Relaxed structures: Sc2InAl3N6

Biaxial strain was applied to Sc2InAl3N6 in the (001) plane. Positive strain is tensile. Indices refer to the conventional cell of the ordered crystal (Amm2). On the tetragonal axes of the simpler crystal in which Al and In aren't told apart, (001) is of the type {001}. The atoms and the rest of the lattice relaxed, so that the only stress is the imposed one.

Sc2InAl3N6 (Amm2), -2% biaxial strain in the (001) plane, relaxed in PBE (GPAW) (doubtful):
{"group": "Amm2", "cell": {"a": 4.304, "b": 4.309, "c": 13.175}, "sites": [["Al", "2a", 0, 0, 0.3311], ["Al", "2b", 0.5, 0, 0.1724], ["Al", "2b", 0.5, 0, 0.8276], ["In", "2a", 0, 0, 0.665], ["N", "2a", 0, 0, 0.1765], ["N", "2a", 0, 0, 0.4852], ["N", "2a", 0, 0, 0.8363], ["N", "2b", 0.5, 0, 0.01], ["N", "2b", 0.5, 0, 0.3267], ["N", "2b", 0.5, 0, 0.6757], ["Sc", "2a", 0, 0, 0.9983], ["Sc", "2b", 0.5, 0, 0.4951]]}

Sc2InAl3N6 (Amm2), -1% biaxial strain in the (001) plane, relaxed in PBE (GPAW) (doubtful):
{"group": "Amm2", "cell": {"a": 4.348, "b": 4.352, "c": 13.035}, "sites": [["Al", "2a", 0, 0, 0.3313], ["Al", "2b", 0.5, 0, 0.1723], ["Al", "2b", 0.5, 0, 0.8297], ["In", "2a", 0, 0, 0.6657], ["N", "2a", 0, 0, 0.1761], ["N", "2a", 0, 0, 0.4857], ["N", "2a", 0, 0, 0.8363], ["N", "2b", 0.5, 0, 0.007], ["N", "2b", 0.5, 0, 0.3264], ["N", "2b", 0.5, 0, 0.6754], ["Sc", "2a", 0, 0, 0.9987], ["Sc", "2b", 0.5, 0, 0.4956]]}

Sc2InAl3N6 (Amm2), +1% biaxial strain in the (001) plane, relaxed in PBE (GPAW) (doubtful):
{"group": "Amm2", "cell": {"a": 4.436, "b": 4.44, "c": 12.811}, "sites": [["Al", "2a", 0, 0, 0.3314], ["Al", "2b", 0.5, 0, 0.1714], ["Al", "2b", 0.5, 0, 0.8318], ["In", "2a", 0, 0, 0.6661], ["N", "2a", 0, 0, 0.1758], ["N", "2a", 0, 0, 0.4864], ["N", "2a", 0, 0, 0.8363], ["N", "2b", 0.5, 0, 0.0043], ["N", "2b", 0.5, 0, 0.3259], ["N", "2b", 0.5, 0, 0.6752], ["Sc", "2a", 0, 0, 0.9993], ["Sc", "2b", 0.5, 0, 0.4959]]}

Sc2InAl3N6 (Amm2), +2% biaxial strain in the (001) plane, relaxed in PBE (GPAW) (doubtful):
{"group": "Amm2", "cell": {"a": 4.48, "b": 4.484, "c": 12.711}, "sites": [["Al", "2a", 0, 0, 0.3315], ["Al", "2b", 0.5, 0, 0.1709], ["Al", "2b", 0.5, 0, 0.8325], ["In", "2a", 0, 0, 0.6661], ["N", "2a", 0, 0, 0.1758], ["N", "2a", 0, 0, 0.4867], ["N", "2a", 0, 0, 0.8363], ["N", "2b", 0.5, 0, 0.0037], ["N", "2b", 0.5, 0, 0.3257], ["N", "2b", 0.5, 0, 0.6752], ["Sc", "2a", 0, 0, 0.9996], ["Sc", "2b", 0.5, 0, 0.4961]]}

Sc2InAl3N6 (Amm2), +2% biaxial strain in the (001) plane, other dimensions held, relaxed in PBE (GPAW) (doubtful):
{"group": "Amm2", "cell": {"a": 4.48, "b": 4.484, "c": 12.918}, "sites": [["Al", "2a", 0, 0, 0.3314], ["Al", "2b", 0.5, 0, 0.1718], ["Al", "2b", 0.5, 0, 0.8313], ["In", "2a", 0, 0, 0.6665], ["N", "2a", 0, 0, 0.1761], ["N", "2a", 0, 0, 0.4864], ["N", "2a", 0, 0, 0.8364], ["N", "2b", 0.5, 0, 0.0043], ["N", "2b", 0.5, 0, 0.3259], ["N", "2b", 0.5, 0, 0.6755], ["Sc", "2a", 0, 0, 0.9989], ["Sc", "2b", 0.5, 0, 0.4956]]}
